Tetragonal Cd4GeSiO8 from first principles

Cd4GeSiO8 was derived from Zn4GeSiO8 (I-4; itself made from Zn2SiO4 by substitution) by replacing Zn by Cd.

PBE: plane-wave DFT, gave the structure
HSE06: hybrid DFT, at the PBE geometry
SevenNet-0: machine-learned potential, relaxed for itself
r2SCAN: meta-GGA DFT, at the PBE geometry

Computing times, on virtual CPUs of a shared Intel Xeon (Granite Rapids) server
Method | k-points | One run
PBE | 7×7×7 | 86 s on 4 CPUs
r2SCAN | 7×7×7 | 2.1 min on 1 CPU
HSE06 | 4×4×4 | 4.9 min on 2 CPUs
SevenNet-0 | n/a | under 1 s on 1 CPU
One run is the wall time to compute the 14-atom cell from scratch, at fixed geometry with those k-points, plus any analysis of its bands, orbitals and charges, which differs between methods.

The crystal is tetragonal (I-4). Its primitive cell in POSCAR format:
Cd4GeSiO8
1.0
0 3.462 -5.4496
0 3.462 5.4496
5.4496 -3.462 0
O Si Cd Ge
8 1 4 1
Direct
0.3776 0.1681 0.8173
0.8319 0.6492 0.2095
0.8691 0.1949 0.3096
0.8051 0.1146 0.6742
0.4405 0.1309 0.3258
0.4397 0.6224 0.7905
0.3508 0.5603 0.1827
0.8854 0.5595 0.6904
0.75 0.25 0.5
0.6357 0.6952 0.5615
0.1338 0.0742 0.4385
0.9258 0.3643 0.0595
0.3048 0.8662 0.9405
0.5 0.5 0

Cd has 4 O at 2.22 to 2.23 Å; Si has 4 O at 1.66 Å; Ge has 4 O at 1.78 Å.

Band gap (eV): PBE gives 1.41, HSE06 gives 2.92, r2SCAN gives 1.87
Formation energy (eV/atom): PBE gives −1.570, SevenNet-0 gives −1.621
Volume per atom (Å³): PBE gives 14.69, SevenNet-0 gives 14.75
Bulk modulus (GPa): SevenNet-0 gives 75
Harmonic-mean electron mass (m_e): r2SCAN gives 0.279
Harmonic-mean hole mass (m_e): r2SCAN gives 2.05

In PBE the gap is direct; the valence edge is mainly O p; the conduction edge is mainly Cd s and O s.

At 0 K, SevenNet-0 finds no imaginary vibration at the zone centre.